Relaxed structures: Zn3S2Se

The amount of Sb in Zn3S2Se was varied, by putting it in place of one Zn atom (next to 4 S) in cells of 36 and 12 atoms. In each cell the atoms and the lattice relaxed.

Zn3S2Se (P31m), relaxed in LDA (GPAW):
{"group": "P31m", "cell": {"a": 6.572, "c": 6.239}, "sites": [["S", "1a", 0, 0, 0.8735], ["S", "3c", 0, 0.6703, 0.3756], ["Se", "2b", "1/3", "2/3", 0.8729], ["Zn", "1a", 0, 0, 0.5044], ["Zn", "2b", "1/3", "2/3", 0.487], ["Zn", "3c", 0, 0.6786, 0.0085]]}

Sb substituting for Zn (next to 4 S) in Zn3S2Se (P31m), 5.56% Sb, spin-polarized, relaxed in r2SCAN (our DFT code):
{"group": "R3m", "cell": {"a": 11.667, "c": 19.421}, "sites": [["S", "3a", 0, 0, 0.0455], ["S", "3a", 0, 0, 0.3753], ["S", "3a", 0, 0, 0.6791], ["S", "9b", 0.2134, 0.4268, 0.5513], ["S", "9b", 0.2208, 0.1104, 0.2102], ["S", "9b", 0.2217, 0.4435, 0.2038], ["Sb", "3a", 0, 0, 0.8126], ["Se", "18c", 0.0033, 0.3339, 0.3779], ["Zn", "3a", 0, 0, 0.1678], ["Zn", "3a", 0, 0, 0.4981], ["Zn", "9b", 0.2158, 0.1079, 0.3322], ["Zn", "9b", 0.2173, 0.1087, 0.0036], ["Zn", "9b", 0.221, 0.442, 0.3233], ["Zn", "18c", 0.0003, 0.3341, 0.5051]]}

Sb substituting for Zn (next to 4 S) in Zn3S2Se (P31m), 5.56% Sb, spin-polarized, relaxed in PBEsol (our DFT code):
{"group": "R3m", "cell": {"a": 11.595, "c": 19.291}, "sites": [["S", "3a", 0, 0, 0.0455], ["S", "3a", 0, 0, 0.3756], ["S", "3a", 0, 0, 0.6793], ["S", "9b", 0.214, 0.428, 0.5509], ["S", "9b", 0.2206, 0.1103, 0.2101], ["S", "9b", 0.2217, 0.4435, 0.2038], ["Sb", "3a", 0, 0, 0.8136], ["Se", "18c", 0.0032, 0.3339, 0.3779], ["Zn", "3a", 0, 0, 0.1678], ["Zn", "3a", 0, 0, 0.4984], ["Zn", "9b", 0.2155, 0.1077, 0.3321], ["Zn", "9b", 0.2171, 0.1085, 0.0035], ["Zn", "9b", 0.2211, 0.4421, 0.3235], ["Zn", "18c", 0.0003, 0.3344, 0.5051]]}

Sb substituting for Zn (next to 4 S) in Zn3S2Se (P31m), 16.7% Sb, spin-polarized, relaxed in r2SCAN (our DFT code) (doubtful: the cells may differ in a second way, such as a distortion that only some of them made, so their differences needn't come from the stated change):
{"group": "P31m", "cell": {"a": 6.899, "c": 6.577}, "sites": [["S", "1a", 0, 0, 0.0539], ["S", "3c", 0, 0.6162, 0.6351], ["Sb", "1a", 0, 0, 0.5626], ["Se", "2b", "1/3", "2/3", 0.1274], ["Zn", "2b", "1/3", "2/3", 0.4975], ["Zn", "3c", 0, 0.6677, 0.9928]]}

Sb substituting for Zn (next to 4 S) in Zn3S2Se (P31m), 16.7% Sb, spin-polarized, relaxed in PBEsol (our DFT code) (doubtful: the cells may differ in a second way, such as a distortion that only some of them made, so their differences needn't come from the stated change):
{"group": "P31m", "cell": {"a": 6.864, "c": 6.503}, "sites": [["S", "1a", 0, 0, 0.0607], ["S", "3c", 0, 0.6168, 0.6345], ["Sb", "1a", 0, 0, 0.5625], ["Se", "2b", "1/3", "2/3", 0.1255], ["Zn", "2b", "1/3", "2/3", 0.4969], ["Zn", "3c", 0, 0.6685, 0.9928]]}

Sb substituting for Zn (next to 4 S) in Zn3S2Se (P31m), 16.7% Sb, spin-polarized, relaxed in LDA (GPAW) (doubtful: the cells may differ in a second way, such as a distortion that only some of them made, so their differences needn't come from the stated change):
{"group": "P31m", "cell": {"a": 6.775, "c": 6.423}, "sites": [["S", "1a", 0, 0, 0.9417], ["S", "3c", 0, 0.3845, 0.3649], ["Sb", "1a", 0, 0, 0.4399], ["Se", "2b", "1/3", "2/3", 0.8737], ["Zn", "2b", "1/3", "2/3", 0.5028], ["Zn", "3c", 0, 0.3323, 0.007]]}
